Relaxed structures: TiIrGe

One point defect at a time was put into TiIrGe: Ti vacancy; Ir vacancy; H interstitial. The perfect cell has 24 atoms. Its lattice was held, and the atoms relaxed.

TiIrGe (Pnma), relaxed in r2SCAN+rVV10:
{"group": "Pnma", "cell": {"a": 6.273, "b": 3.932, "c": 7.347}, "sites": [["Ge", "4c", 0.241, 0.25, 0.3791], ["Ir", "4c", 0.1533, 0.75, 0.5611], ["Ti", "4c", 0.0272, 0.75, 0.1882]]}

A neutral Ti vacancy in TiIrGe (Pnma), 24-atom cell, relaxed in r2SCAN:
23
Lattice="-6.2921 3.944 0 6.2921 3.944 0 0 3.944 -7.3621" pbc="T T T"
Ir -2.038 8.874 -6.915
Ir 4.213 8.874 -6.906
Ge 1.723 8.874 -6.487
Ge 1.678 4.93 -6.429
Ti -0.261 7.06 -5.978
Ti -0.261 10.688 -5.978
Ti -3.317 6.844 -5.027
Ti 2.975 6.96 -5.027
Ge -1.448 4.93 -4.598
Ge -1.682 8.874 -4.316
Ir 0.937 8.874 -4.158
Ir 1.031 4.93 -4.136
Ir -0.871 2.997 -3.235
Ir -0.871 6.863 -3.235
Ge 1.609 3.014 -2.767
Ge 1.609 6.846 -2.767
Ti -2.962 4.93 -2.367
Ti 0.148 0.986 -1.477
Ti 0.157 4.93 -1.427
Ge -1.803 2.888 -1.016
Ge -1.803 6.972 -1.016
Ir 2.104 2.906 -0.396
Ir -4.188 3.01 -0.396

A neutral Ti vacancy in TiIrGe (Pnma), 24-atom cell, relaxed in PBEsol:
23
Lattice="-6.2311 3.9336 0 6.2311 3.9336 0 0 3.9336 -7.3442" pbc="T T T"
Ir -2.056 8.851 -6.89
Ir 4.158 8.851 -6.888
Ge 1.68 8.851 -6.458
Ge 1.599 4.917 -6.436
Ti -0.254 7.033 -5.965
Ti -0.254 10.669 -5.965
Ti -3.29 6.849 -5.045
Ti 2.941 6.918 -5.045
Ge -1.461 4.917 -4.585
Ge -1.681 8.851 -4.313
Ir 1.009 4.917 -4.127
Ir 0.941 8.851 -4.115
Ir -0.861 2.987 -3.242
Ir -0.861 6.847 -3.242
Ge 1.618 3.017 -2.761
Ge 1.618 6.817 -2.761
Ti -2.931 4.917 -2.325
Ti 0.154 0.983 -1.478
Ti 0.167 4.917 -1.404
Ge -1.745 2.886 -1.003
Ge -1.745 6.948 -1.003
Ir 2.098 2.903 -0.397
Ir -4.133 2.998 -0.397

A neutral Ir vacancy in TiIrGe (Pnma), 24-atom cell, relaxed in r2SCAN:
23
Lattice="-6.2921 3.944 0 6.2921 3.944 0 0 3.944 -7.3621" pbc="T T T"
Ir 4.169 8.874 -6.938
Ge 1.874 4.93 -6.492
Ge 1.593 8.874 -6.525
Ti -0.097 6.751 -5.937
Ti -0.097 10.997 -5.937
Ti -3.322 6.813 -5.043
Ti 2.97 6.991 -5.043
Ge -1.571 8.874 -4.849
Ge -1.507 4.93 -4.481
Ir 0.995 4.93 -4.153
Ir 0.879 8.874 -4.223
Ir -1.01 2.856 -3.186
Ir -1.01 7.004 -3.186
Ge 1.497 2.95 -2.796
Ge 1.497 6.91 -2.796
Ti -3.061 4.93 -2.32
Ti 3.464 4.93 -2.286
Ti 0.116 4.93 -1.489
Ti 0.132 0.986 -1.337
Ge -1.683 3.174 -0.75
Ge -1.683 6.686 -0.75
Ir -4.128 2.942 -0.453
Ir 2.164 2.974 -0.453

A neutral Ir vacancy in TiIrGe (Pnma), 24-atom cell, relaxed in PBEsol:
23
Lattice="-6.2311 3.9336 0 6.2311 3.9336 0 0 3.9336 -7.3442" pbc="T T T"
Ir 4.113 8.851 -6.927
Ge 1.888 4.917 -6.468
Ge 1.543 8.851 -6.487
Ti -0.092 6.724 -5.921
Ti -0.092 10.978 -5.921
Ti -3.293 6.786 -5.033
Ti 2.938 6.982 -5.033
Ge -1.566 8.851 -4.884
Ge -1.504 4.917 -4.476
Ir 0.868 8.851 -4.17
Ir 0.985 4.917 -4.142
Ir -1.012 2.848 -3.198
Ir -1.012 6.986 -3.198
Ge 1.49 2.949 -2.784
Ge 1.49 6.885 -2.784
Ti -3.033 4.917 -2.3
Ti 3.434 4.917 -2.301
Ti 0.135 4.917 -1.481
Ti 0.131 0.983 -1.325
Ge -1.65 3.163 -0.751
Ge -1.65 6.671 -0.751
Ir -4.09 2.928 -0.445
Ir 2.141 2.972 -0.445

A neutral H interstitial in TiIrGe (Pnma), 24-atom cell, relaxed in r2SCAN:
25
Lattice="-6.2921 3.944 0 6.2921 3.944 0 0 3.944 -7.3621" pbc="T T T"
Ir 4.119 8.874 -6.954
Ir -2.17 8.874 -6.939
Ge 1.61 8.874 -6.554
Ge 1.651 4.93 -6.475
Ti -0.169 6.916 -6.023
Ti -0.169 10.832 -6.023
Ti -3.302 6.873 -5.077
Ti 2.99 6.931 -5.077
Ge -1.448 4.93 -4.625
Ge -1.526 8.874 -4.599
H -3.582 4.93 -4.223
Ir 0.967 8.874 -4.162
Ir 0.997 4.93 -4.14
Ir -0.964 2.956 -3.266
Ir -0.964 6.904 -3.266
Ge 1.491 2.972 -2.785
Ge 1.491 6.888 -2.785
Ti -2.961 4.93 -2.351
Ti 3.315 4.93 -2.318
Ti 0.181 0.986 -1.391
Ti 0.136 4.93 -1.409
Ge -1.635 2.959 -0.925
Ge -1.635 6.901 -0.925
Ir 2.188 2.942 -0.469
Ir -4.104 2.974 -0.469

A neutral H interstitial in TiIrGe (Pnma), 24-atom cell, relaxed in PBEsol:
25
Lattice="-6.2311 3.9336 0 6.2311 3.9336 0 0 3.9336 -7.3442" pbc="T T T"
Ir -2.153 8.851 -6.936
Ir 4.074 8.851 -6.943
Ge 1.612 4.917 -6.458
Ge 1.578 8.851 -6.527
Ti -0.172 6.896 -6.001
Ti -0.172 10.805 -6.001
Ti -3.274 6.86 -5.072
Ti 2.957 6.908 -5.072
Ge -1.446 4.917 -4.617
Ge -1.533 8.851 -4.593
H -3.537 4.917 -4.224
Ir 0.99 4.917 -4.118
Ir 0.95 8.851 -4.14
Ir -0.953 2.947 -3.267
Ir -0.953 6.887 -3.267
Ge 1.495 2.96 -2.775
Ge 1.495 6.874 -2.775
Ti -2.928 4.917 -2.335
Ti 3.286 4.917 -2.308
Ti 0.181 0.983 -1.393
Ti 0.142 4.917 -1.414
Ge -1.602 2.949 -0.926
Ge -1.602 6.885 -0.926
Ir 2.167 2.937 -0.456
Ir -4.064 2.964 -0.456

A neutral H interstitial in TiIrGe (Pnma), 24-atom cell, relaxed in r2SCAN+rVV10:
25
Lattice="-6.2727 3.932 0 6.2727 3.932 0 0 3.932 -7.347" pbc="T T T"
Ir -2.163 8.847 -6.926
Ir 4.106 8.847 -6.939
Ge 1.642 4.915 -6.46
Ge 1.602 8.847 -6.538
Ti -0.169 6.895 -6.01
Ti -0.169 10.799 -6.01
Ti -3.293 6.852 -5.066
Ti 2.98 6.91 -5.066
Ge -1.446 4.915 -4.616
Ge -1.527 8.847 -4.59
H -3.565 4.915 -4.216
Ir 0.96 8.847 -4.153
Ir 0.994 4.915 -4.129
Ir -0.961 2.947 -3.261
Ir -0.961 6.883 -3.261
Ge 1.491 2.961 -2.779
Ge 1.491 6.869 -2.779
Ti -2.952 4.915 -2.346
Ti 3.305 4.915 -2.314
Ti 0.181 0.983 -1.388
Ti 0.137 4.915 -1.407
Ge -1.627 2.949 -0.924
Ge -1.627 6.881 -0.924
Ir 2.181 2.934 -0.467
Ir -4.092 2.964 -0.467
